Relaxed structures from a DFT study of Au on C's site in C (Fd-3m)

They can include metastable forms and reference structures, such as a clean host or a free molecule. Learned potentials proposed many of the starting structures, and made any amorphous part.

A periodic cell (AuC127, charge -2, net moment 1 μB), relaxed in DD-RSH-CAM:
128
Lattice="7.1195 -7.1195 0 7.1195 0 7.1195 0 -7.1195 7.1195" pbc="T T T"
C 4.864 -3.977 1.322
C 3.147 -2.255 1.324
C 6.45 -5.61 1.512
C 1.556 -0.671 1.567
C 3.991 -4.891 2.226
C 2.224 -3.122 2.227
C 7.597 -8.493 2.266
C 5.735 -6.65 2.259
C 6.677 -7.563 3.115
C 4.863 -5.795 3.141
C 8.453 -5.791 3.115
C 3.11 -4.006 3.11
C 6.677 -3.983 3.133
C 1.323 -2.255 3.145
C 4.897 -2.221 3.111
C 3.147 -0.433 3.146
C 7.573 -10.232 4.003
C 5.785 -8.451 4.004
C 9.344 -8.456 4.013
C 4.004 -6.669 3.999
C 7.561 -6.674 4.004
C 2.225 -4.889 3.993
C 5.777 -4.893 4.01
C 4.001 -3.113 4.003
C 6.676 -9.344 4.892
C 4.895 -7.564 4.892
C 8.453 -7.563 4.896
C 3.148 -5.793 4.86
C 6.674 -5.783 4.894
C 10.231 -5.783 4.892
C 1.323 -3.971 4.861
C 4.897 -4.005 4.895
C 8.452 -4.003 4.893
C 3.11 -2.22 4.896
C 6.677 -2.242 4.873
C 4.864 -0.431 4.866
C 7.597 -11.972 5.741
C 2.27 -6.636 5.738
C 5.786 -10.233 5.785
C 9.344 -10.224 5.779
C 7.561 -8.452 5.784
C 11.111 -8.455 5.78
C 4.005 -8.449 5.786
C 5.783 -6.673 5.783
C 9.338 -6.673 5.784
C 4.013 -4.889 5.779
C 7.56 -4.893 5.784
C 5.777 -3.119 5.783
C 1.556 -5.556 6.439
C 6.452 -0.616 6.495
C 6.678 -11.123 6.673
C 4.895 -9.344 6.672
C 8.452 -9.341 6.673
C 3.122 -7.561 6.675
C 6.674 -7.564 6.673
C 10.227 -7.563 6.673
C 4.898 -5.783 6.673
C 8.452 -5.782 6.672
C 12 -5.783 6.673
C 3.147 -3.971 6.682
C 6.673 -4.003 6.674
C 10.231 -4.001 6.673
C 4.864 -2.249 6.684
C 8.453 -2.222 6.682
C 9.388 -11.97 7.525
C 12.856 -8.485 7.54
Au 7.618 -13.792 7.564
C 5.736 -11.98 7.586
C 4.004 -10.237 7.567
C 7.561 -10.234 7.561
C 11.123 -10.228 7.559
C 2.269 -8.495 7.601
C 5.783 -8.453 7.563
C 9.338 -8.453 7.563
C 4.006 -6.673 7.563
C 7.56 -6.673 7.563
C 11.113 -6.673 7.563
C 5.783 -4.893 7.563
C 9.338 -4.893 7.563
C 7.561 -3.112 7.564
C 8.453 -11.123 8.444
C 6.673 -9.342 8.452
C 10.231 -9.344 8.453
C 4.898 -7.563 8.453
C 8.452 -7.564 8.453
C 12 -7.562 8.453
C 3.122 -5.785 8.451
C 6.673 -5.782 8.453
C 10.227 -5.783 8.453
C 4.896 -4.001 8.454
C 8.453 -4.005 8.453
C 6.678 -2.223 8.453
C 11.125 -12.015 9.339
C 5.777 -10.227 9.343
C 9.336 -10.235 9.339
C 12.905 -10.232 9.341
C 4.013 -8.456 9.347
C 7.56 -8.453 9.342
C 11.115 -8.452 9.342
C 5.783 -6.673 9.342
C 9.338 -6.673 9.342
C 7.561 -4.893 9.342
C 9.389 -13.829 9.387
C 7.534 -11.991 9.366
C 10.231 -11.125 10.231
C 8.453 -9.343 10.232
C 12.014 -9.342 10.232
C 6.673 -7.562 10.231
C 10.231 -7.562 10.234
C 4.895 -5.782 10.234
C 8.452 -5.782 10.23
C 6.676 -4.002 10.233
C 11.123 -13.796 11.127
C 9.336 -12.016 11.121
C 12.905 -12.014 11.122
C 7.558 -10.232 11.123
C 11.12 -10.232 11.123
C 5.777 -8.452 11.116
C 9.336 -8.449 11.124
C 7.561 -6.671 11.122
C 12.014 -11.124 12.013
C 10.231 -9.34 12.015
C 8.453 -7.554 12.011
C 6.677 -5.782 12.011
C 12.855 -13.815 12.867
C 11.115 -12.013 12.903
C 9.336 -10.23 12.906
C 7.535 -8.474 12.879

A periodic cell (AuC127, charge -3), relaxed in DD-RSH-CAM:
128
Lattice="7.1195 -7.1195 0 7.1195 0 7.1195 0 -7.1195 7.1195" pbc="T T T"
C 4.865 -3.975 1.321
C 3.143 -2.253 1.321
C 6.456 -5.574 1.546
C 1.55 -0.666 1.557
C 3.994 -4.892 2.227
C 2.224 -3.122 2.227
C 7.596 -8.487 2.258
C 5.747 -6.64 2.258
C 6.678 -7.56 3.113
C 4.865 -5.797 3.143
C 8.453 -5.785 3.117
C 3.11 -4.008 3.11
C 6.688 -3.976 3.142
C 1.322 -2.253 3.143
C 4.897 -2.221 3.11
C 3.143 -0.431 3.142
C 7.575 -10.234 4.004
C 5.788 -8.45 4.004
C 9.344 -8.456 4.011
C 4.002 -6.668 4.002
C 7.563 -6.673 4.003
C 2.224 -4.892 3.996
C 5.779 -4.892 4.011
C 4.001 -3.114 4.004
C 6.677 -9.344 4.893
C 4.895 -7.564 4.893
C 8.454 -7.563 4.896
C 3.143 -5.797 4.866
C 6.675 -5.784 4.895
C 10.236 -5.785 4.894
C 1.322 -3.975 4.865
C 4.897 -4.008 4.897
C 8.457 -4.004 4.893
C 6.688 -2.253 4.866
C 3.11 -2.221 4.897
C 4.865 -0.431 4.864
C 7.596 -11.98 5.75
C 2.258 -6.639 5.747
C 5.789 -10.234 5.787
C 9.344 -10.226 5.781
C 7.564 -8.453 5.785
C 11.113 -8.456 5.781
C 4.005 -8.449 5.788
C 5.783 -6.673 5.784
C 9.342 -6.674 5.784
C 4.01 -4.892 5.781
C 7.563 -4.895 5.784
C 5.779 -3.122 5.781
C 1.55 -5.563 6.451
C 6.456 -0.655 6.462
C 6.678 -11.125 6.678
C 4.895 -9.344 6.673
C 8.454 -9.342 6.674
C 3.116 -7.562 6.676
C 6.674 -7.564 6.673
C 10.232 -7.564 6.674
C 4.896 -5.784 6.674
C 8.455 -5.783 6.673
C 12.014 -5.787 6.676
C 3.143 -3.976 6.687
C 6.675 -4.006 6.674
C 10.236 -4.004 6.674
C 4.865 -2.254 6.687
C 8.454 -2.227 6.674
C 9.379 -11.976 7.528
C 12.866 -8.489 7.529
Au 7.585 -13.793 7.563
C 5.746 -11.979 7.598
C 4.002 -10.235 7.569
C 7.563 -10.234 7.564
C 11.122 -10.232 7.558
C 2.259 -8.492 7.599
C 5.784 -8.453 7.564
C 9.342 -8.453 7.563
C 4.002 -6.674 7.564
C 7.563 -6.674 7.564
C 11.123 -6.674 7.564
C 5.783 -4.895 7.563
C 9.342 -4.895 7.564
C 7.563 -3.114 7.563
C 6.678 -2.223 8.45
C 8.454 -11.121 8.453
C 6.675 -9.342 8.454
C 10.236 -9.344 8.453
C 4.896 -7.564 8.453
C 8.455 -7.565 8.454
C 12.014 -7.562 8.451
C 3.116 -5.786 8.451
C 6.674 -5.784 8.454
C 10.232 -5.785 8.453
C 4.895 -4.004 8.454
C 8.454 -4.006 8.453
C 11.124 -12.018 9.339
C 5.779 -10.226 9.346
C 9.34 -10.233 9.339
C 12.908 -10.234 9.34
C 4.009 -8.456 9.346
C 7.563 -8.453 9.343
C 11.123 -8.449 9.339
C 5.783 -6.675 9.343
C 9.342 -6.674 9.343
C 7.564 -4.895 9.342
C 9.377 -13.829 9.38
C 7.526 -11.976 9.381
C 10.235 -11.125 10.232
C 8.457 -9.344 10.234
C 12.018 -9.342 10.232
C 6.675 -7.564 10.232
C 10.236 -7.563 10.233
C 4.895 -5.784 10.234
C 8.454 -5.785 10.231
C 6.677 -4.004 10.234
C 11.122 -13.8 11.125
C 9.34 -12.019 11.123
C 12.908 -12.017 11.123
C 7.564 -10.234 11.123
C 11.124 -10.234 11.123
C 5.779 -8.456 11.115
C 9.34 -8.449 11.123
C 7.563 -6.675 11.124
C 12.018 -11.126 12.015
C 10.235 -9.342 12.015
C 8.454 -7.563 12.01
C 6.679 -5.788 12.014
C 12.867 -13.827 12.869
C 11.124 -12.018 12.907
C 9.34 -10.234 12.908
C 7.526 -8.491 12.865

A periodic cell (AuC127, charge +1), relaxed in DD-RSH-CAM:
128
Lattice="7.1195 -7.1195 0 7.1195 0 7.1195 0 -7.1195 7.1195" pbc="T T T"
C 4.887 -3.985 1.341
C 3.146 -2.257 1.351
C 6.529 -5.643 1.488
C 1.478 -0.712 1.625
C 4.008 -4.893 2.228
C 2.229 -3.131 2.24
C 7.575 -8.54 2.323
C 5.769 -6.669 2.258
C 6.679 -7.575 3.147
C 4.886 -5.781 3.136
C 8.457 -5.792 3.144
C 3.125 -4.005 3.113
C 6.672 -3.981 3.14
C 4.903 -2.222 3.118
C 1.333 -2.273 3.173
C 3.149 -0.451 3.16
C 7.565 -10.23 4.008
C 5.776 -8.453 4.021
C 9.35 -8.461 4.031
C 4.013 -6.669 3.999
C 7.563 -6.677 4.026
C 2.23 -4.88 3.986
C 5.787 -4.891 4.017
C 4.01 -3.111 4.008
C 1.333 -3.949 4.844
C 6.675 -9.339 4.902
C 4.891 -7.559 4.905
C 8.459 -7.563 4.911
C 3.15 -5.771 4.856
C 6.676 -5.783 4.908
C 10.239 -5.783 4.904
C 4.903 -4 4.898
C 8.457 -4.004 4.904
C 3.125 -2.217 4.904
C 6.672 -2.241 4.876
C 4.886 -0.441 4.88
C 7.575 -11.921 5.694
C 2.254 -6.631 5.718
C 5.777 -10.221 5.788
C 9.348 -10.211 5.777
C 3.992 -8.446 5.793
C 7.562 -8.448 5.793
C 11.127 -8.449 5.789
C 5.781 -6.671 5.793
C 9.346 -6.671 5.793
C 4.016 -4.884 5.779
C 7.565 -4.894 5.793
C 5.787 -3.118 5.788
C 1.478 -5.51 6.392
C 6.529 -0.579 6.529
C 6.681 -11.099 6.664
C 4.891 -9.335 6.68
C 8.459 -9.331 6.676
C 6.674 -7.559 6.681
C 10.238 -7.559 6.68
C 3.106 -7.548 6.688
C 4.894 -5.78 6.678
C 8.458 -5.783 6.681
C 12.015 -5.784 6.68
C 3.146 -3.965 6.666
C 6.676 -4.007 6.681
C 10.238 -4.005 6.681
C 4.887 -2.237 6.676
C 8.455 -2.239 6.69
C 9.367 -11.951 7.529
Au 7.762 -13.791 7.569
C 5.773 -11.989 7.57
C 4.011 -10.238 7.57
C 7.562 -10.218 7.562
C 11.131 -10.223 7.566
C 2.248 -8.51 7.607
C 12.892 -8.472 7.566
C 5.781 -8.447 7.568
C 9.346 -8.447 7.567
C 3.999 -6.671 7.568
C 7.563 -6.67 7.568
C 11.126 -6.671 7.568
C 5.781 -4.894 7.568
C 9.346 -4.894 7.569
C 7.563 -3.124 7.574
C 8.454 -11.102 8.447
C 3.106 -5.793 8.448
C 6.676 -9.334 8.455
C 10.238 -9.337 8.455
C 4.894 -7.561 8.459
C 8.457 -7.559 8.455
C 12.015 -7.557 8.456
C 6.674 -5.782 8.456
C 10.238 -5.782 8.456
C 4.89 -4.006 8.457
C 8.459 -4.01 8.461
C 6.682 -2.243 8.472
C 11.111 -12.015 9.343
C 5.788 -10.224 9.348
C 9.344 -10.226 9.345
C 12.897 -10.239 9.348
C 11.126 -8.451 9.347
C 7.565 -8.447 9.343
C 5.78 -6.67 9.344
C 9.346 -6.67 9.342
C 7.562 -4.893 9.344
C 9.373 -13.83 9.418
C 7.568 -11.987 9.376
C 4.016 -8.457 9.357
C 10.23 -11.122 10.237
C 8.457 -9.337 10.233
C 12.014 -9.342 10.24
C 6.676 -7.558 10.229
C 10.239 -7.558 10.232
C 4.89 -5.782 10.232
C 8.459 -5.778 10.226
C 6.675 -4.002 10.234
C 11.132 -13.792 11.137
C 9.345 -12.012 11.136
C 12.896 -12.008 11.115
C 7.573 -10.23 11.128
C 11.119 -10.23 11.128
C 5.787 -8.451 11.119
C 9.345 -8.449 11.12
C 7.563 -6.665 11.111
C 12.014 -11.119 12.016
C 10.23 -9.338 12.019
C 8.457 -7.55 11.993
C 6.679 -5.767 11.989
C 12.889 -13.792 12.878
C 11.126 -12.01 12.909
C 9.344 -10.235 12.911
C 7.568 -8.474 12.879

A periodic cell (AuC127, net moment 1 μB), relaxed in DD-RSH-CAM:
128
Lattice="7.1195 -7.1195 0 7.1195 0 7.1195 0 -7.1195 7.1195" pbc="T T T"
C 4.88 -3.983 1.331
C 3.138 -2.258 1.339
C 6.527 -5.609 1.508
C 1.472 -0.711 1.603
C 4.003 -4.893 2.223
C 2.223 -3.132 2.233
C 7.57 -8.539 2.31
C 5.767 -6.659 2.256
C 6.674 -7.573 3.137
C 4.88 -5.786 3.133
C 8.45 -5.788 3.136
C 3.118 -4.008 3.108
C 6.678 -3.975 3.142
C 4.896 -2.222 3.112
C 3.139 -0.449 3.15
C 1.325 -2.273 3.164
C 7.561 -10.233 4.003
C 5.774 -8.452 4.014
C 9.343 -8.463 4.023
C 4.005 -6.668 3.997
C 7.558 -6.677 4.018
C 2.224 -4.883 3.983
C 5.782 -4.89 4.013
C 4.004 -3.113 4.003
C 1.325 -3.953 4.843
C 6.67 -9.34 4.896
C 4.885 -7.561 4.899
C 8.454 -7.564 4.904
C 3.139 -5.778 4.856
C 6.67 -5.785 4.902
C 10.237 -5.785 4.899
C 4.896 -4.004 4.894
C 8.454 -4.007 4.897
C 6.678 -2.251 4.864
C 3.118 -2.218 4.898
C 4.881 -0.44 4.873
C 7.57 -11.926 5.696
C 2.24 -6.633 5.721
C 5.774 -10.222 5.784
C 9.343 -10.213 5.773
C 11.122 -8.452 5.783
C 3.986 -8.447 5.788
C 7.558 -8.449 5.787
C 5.775 -6.673 5.788
C 9.343 -6.673 5.788
C 4.007 -4.887 5.776
C 7.561 -4.897 5.787
C 5.782 -3.123 5.78
C 1.472 -5.516 6.402
C 6.53 -0.616 6.499
C 6.675 -11.1 6.663
C 4.885 -9.336 6.675
C 8.454 -9.333 6.672
C 3.096 -7.551 6.683
C 6.668 -7.561 6.675
C 10.236 -7.561 6.674
C 4.887 -5.782 6.673
C 8.454 -5.785 6.675
C 12.021 -5.788 6.678
C 3.138 -3.967 6.667
C 6.67 -4.011 6.675
C 10.237 -4.009 6.676
C 4.881 -2.243 6.675
C 8.45 -2.245 6.678
C 9.358 -11.953 7.524
C 12.888 -8.483 7.55
Au 7.725 -13.792 7.563
C 5.768 -11.981 7.576
C 4.005 -10.238 7.567
C 7.558 -10.218 7.559
C 11.124 -10.226 7.559
C 2.239 -8.512 7.602
C 5.775 -8.448 7.563
C 9.343 -8.448 7.562
C 3.99 -6.673 7.563
C 7.559 -6.673 7.563
C 11.127 -6.673 7.563
C 5.775 -4.897 7.563
C 9.343 -4.898 7.564
C 7.558 -3.127 7.567
C 8.45 -11.101 8.448
C 12.021 -7.557 8.447
C 3.096 -5.794 8.442
C 6.671 -9.335 8.451
C 10.237 -9.337 8.45
C 4.887 -7.563 8.453
C 8.454 -7.561 8.45
C 6.668 -5.785 8.451
C 10.237 -5.784 8.451
C 4.885 -4.009 8.451
C 8.454 -4.013 8.454
C 6.675 -2.246 8.463
C 11.105 -12.018 9.337
C 5.782 -10.223 9.346
C 9.341 -10.225 9.339
C 12.893 -10.243 9.342
C 4.007 -8.459 9.35
C 7.561 -8.449 9.338
C 11.127 -8.45 9.339
C 5.775 -6.673 9.338
C 9.343 -6.672 9.338
C 7.558 -4.897 9.339
C 9.359 -13.832 9.405
C 7.552 -11.968 9.388
C 10.226 -11.124 10.231
C 8.454 -9.339 10.228
C 12.011 -9.344 10.234
C 6.671 -7.561 10.224
C 10.237 -7.56 10.226
C 4.884 -5.785 10.227
C 8.454 -5.781 10.222
C 6.67 -4.006 10.229
C 11.125 -13.797 11.129
C 9.342 -12.016 11.131
C 12.893 -12.013 11.112
C 7.566 -10.233 11.123
C 11.117 -10.233 11.123
C 5.782 -8.455 11.113
C 9.342 -8.45 11.114
C 7.558 -6.669 11.107
C 12.011 -11.122 12.012
C 10.226 -9.342 12.014
C 8.45 -7.558 11.989
C 6.675 -5.772 11.989
C 12.887 -13.806 12.87
C 11.127 -12.016 12.906
C 9.341 -10.24 12.906
C 7.552 -8.497 12.857
